Relaxed structures: Ba3Ta2CrO9

In Ba3Ta2CrO9, a fraction x of the Ta atoms was replaced by Nb. Every composition used one cell of 15 atoms with 2 of these sites, and the atoms and the lattice relaxed.

Ba3TaNbCrO9 (P3m1), spin-polarized, unstable to distortion according to a learned potential, relaxed in PBEsol:
{"group": "P3m1", "cell": {"a": 5.68, "c": 6.965}, "sites": [["Ba", "1a", 0, 0, 0.9992], ["Ba", "1b", "1/3", "2/3", 0.3377], ["Ba", "1c", "2/3", "1/3", 0.6631], ["Cr", "1a", 0, 0, 0.502], ["Nb", "1b", "1/3", "2/3", 0.8222], ["O", "3d", 0.1654, 0.3307, 0.6653], ["O", "3d", 0.3328, 0.1664, 0.3337], ["O", "3d", 0.501, 0.002, 0.001], ["Ta", "1c", "2/3", "1/3", 0.176]]}

Ba3TaNbCrO9 (P3m1), spin-polarized, unstable to distortion according to a learned potential, relaxed in r2SCAN+rVV10:
{"group": "P3m1", "cell": {"a": 5.71, "c": 7.001}, "sites": [["Ba", "1a", 0, 0, 0.9987], ["Ba", "1b", "1/3", "2/3", 0.338], ["Ba", "1c", "2/3", "1/3", 0.6635], ["Cr", "1a", 0, 0, 0.5015], ["Nb", "1b", "1/3", "2/3", 0.8237], ["O", "3d", 0.1657, 0.3314, 0.666], ["O", "3d", 0.3347, 0.1673, 0.3323], ["O", "3d", 0.5016, 0.0031, 0.0017], ["Ta", "1c", "2/3", "1/3", 0.1748]]}

Ba3Nb2CrO9 (P-3m1), spin-polarized, relaxed in PBEsol:
{"group": "P-3m1", "cell": {"a": 5.677, "c": 6.961}, "sites": [["Ba", "1a", 0, 0, 0], ["Ba", "2d", "1/3", "2/3", 0.3364], ["Cr", "1b", 0, 0, 0.5], ["Nb", "2d", "1/3", "2/3", 0.823], ["O", "3e", 0, 0.5, 0], ["O", "6i", 0.1655, 0.331, 0.6653]]}

Ba3Nb2CrO9 (P-3m1), spin-polarized, relaxed in r2SCAN+rVV10:
{"group": "P-3m1", "cell": {"a": 5.709, "c": 6.999}, "sites": [["Ba", "1a", 0, 0, 0], ["Ba", "2d", "1/3", "2/3", 0.3367], ["Cr", "1b", 0, 0, 0.5], ["Nb", "2d", "1/3", "2/3", 0.8245], ["O", "3e", 0, 0.5, 0], ["O", "6i", 0.1662, 0.3325, 0.6664]]}
